Tetragonal HfZrW2N4 from first principles

This crystal was modelled from HfZrTi2N4 (I-4m2; itself made from HfN by substitution) by replacing Ti by W.

Structure relaxed by r2SCAN in our DFT code. Relaxed separately: PBEsol (our DFT code) and the machine-learned potential PET-MAD-S 1.6.

Computing times, on virtual CPUs of a shared Intel Xeon (Granite Rapids) server
Method | k-points | One run
r2SCAN (our DFT code) | 12×12×12 | 2.8 min on 2 CPUs
r2SCAN (VASP) | 12×12×12 | not given
PBEsol (our DFT code) | 12×12×12 | 2.7 min on 1 CPU
r2SCAN+SOC (our DFT code) | 12×12×12 | 11 min on 2 CPUs
PET-MAD-S 1.6 | n/a | under 1 s on 1 CPU
One run is the wall time to compute the 8-atom cell from scratch, at fixed geometry with those k-points, plus any analysis of its bands, orbitals and charges, which differs between methods.

A machine-learned potential finds that this structure, once disturbed, distorts and gains at least 99 meV per atom. The density of states is a broadened average over interpolated bands, and can be 20% or more from the value at the Fermi level itself.

The crystal is tetragonal (I-4m2). Its primitive cell in extended XYZ format, in Å:
8
Lattice="-2.2255 2.2255 4.4085 2.2255 -2.2255 4.4085 2.2255 2.2255 -4.4085" pbc="T T T"
N 0 0 2.191
N 0 2.226 4.369
N 0 0 6.626
N 0 2.226 0.04
W 0 0 0
W 0 2.226 2.204
Zr 2.226 0 2.204
Hf 0 0 4.409

Formation energy (eV/atom): r2SCAN gives −0.854, PBEsol gives −0.930, PET-MAD-S 1.6 gives −0.827
Volume per atom (Å³): r2SCAN gives 10.92, PBEsol gives 10.71, PET-MAD-S 1.6 gives 10.90
Density of states at E_F (states/eV per atom): r2SCAN gives 0.51, PBEsol gives 0.50
Highest phonon at Γ (cm⁻¹): PBEsol gives 592, PET-MAD-S 1.6 gives 490

It has no band gap in r2SCAN, and the states at the Fermi level are mainly W d.

At 0 K, PBEsol finds it unstable, with imaginary vibration at the zone centre (down to 195i cm⁻¹).